Crystal record: Gd4NiGa12 (Im-3m)

The starting structure is that of Ho4NiGa12 (Im-3m), with Ho replaced by Gd.

VASP relaxed the atoms and the lattice in PBE+U, with PBE PAW potentials (Ni_pv, Ga_d, Gd), a 520 eV cutoff, Gaussian smearing of 0.1 eV, U = 6 eV on Gd f and 4×4×4 k-points along the computed cell's own vectors. The spins are collinear and spin–orbit coupling is left out, so no moment has an orbital part. An atom's moment is the part within a sphere round it, so the atoms' moments needn't add up to the cell's. In a test, a search of spin orders like the one below ended with antiparallel spins for three in four known antiferromagnets, and with parallel ones for seven in eight ferromagnets.

Computing times, on virtual CPUs of a shared Intel Xeon server
Method | k-points | Work | Runs | Total CPU time
PBE+U (VASP) | 4×4×4 | 1 cell of 17 atoms, relaxed | 6 | 9.1 h
A total includes any relaxation, mostly from another method's geometry, and further runs for band edges, spin states, other properties or references, whose cells and meshes can differ.

The PBE+U formation energy is against the pure elements, each relaxed by the same method, and has no fitted corrections. In a test on known compounds, such values lay typically 0.05 eV per atom from measured enthalpies, and over 0.18 in one case of ten. It doesn't show whether the crystal is stable against other compounds.

The crystal is cubic (Im-3m). Its 17-atom cell in JSON:
{"lattice_angstrom": [[-4.3243, 4.3243, 4.3243], [4.3243, -4.3243, 4.3243], [4.3243, 4.3243, -4.3243]], "species": ["Ni", "Ga", "Ga", "Ga", "Ga", "Ga", "Ga", "Ga", "Ga", "Ga", "Ga", "Ga", "Ga", "Gd", "Gd", "Gd", "Gd"], "fractional": [[0.0, 0.0, 0.0], [0.75, 0.25, 0.5], [0.75, 0.5, 0.25], [0.5, 0.25, 0.75], [0.25, 0.5, 0.75], [0.25, 0.75, 0.5], [0.5, 0.75, 0.25], [0.7128, 0.7128, 0.0], [0.2872, 0.0, 0.2872], [0.0, 0.2872, 0.2872], [0.2872, 0.2872, 0.0], [0.7128, 0.0, 0.7128], [0.0, 0.7128, 0.7128], [0.0, 0.0, 0.5], [0.0, 0.5, 0.0], [0.5, 0.0, 0.0], [0.5, 0.5, 0.5]]}

Spin moments in μB, in the same order of atoms:
PBE+U: 0.00 0.00 0.00 0.00 0.00 0.00 0.00 0.00 0.00 0.00 0.00 0.00 0.00 6.93 6.93 −6.93 −6.93

Property | Method and value
Net spin moment of the 17-atom cell | PBE+U gives 0.00 μB
Formation energy | PBE+U gives −0.550 eV/atom
Volume | PBE+U gives 19.03 Å³ per atom

In PBE+U the state given has antiparallel spins that cancel, and no gap or one of under 0.1 eV. Its spins started with sizes of 7 μB on Gd. The crystal was first relaxed from a start with the spin of Gd opposed to those of the 3d metals, and two other patterns of signs were then tried at that geometry. The lower lay 17 meV per atom of Gd below the first state, so it was relaxed in its turn and is the one given. The first had parallel spins, with a net moment of 28.07 μB for this cell. An order that wasn't tried may lie lower. The relaxation kept the symmetry of the atoms and their starting spins. Any distortions of under 0.02 Å were then averaged out.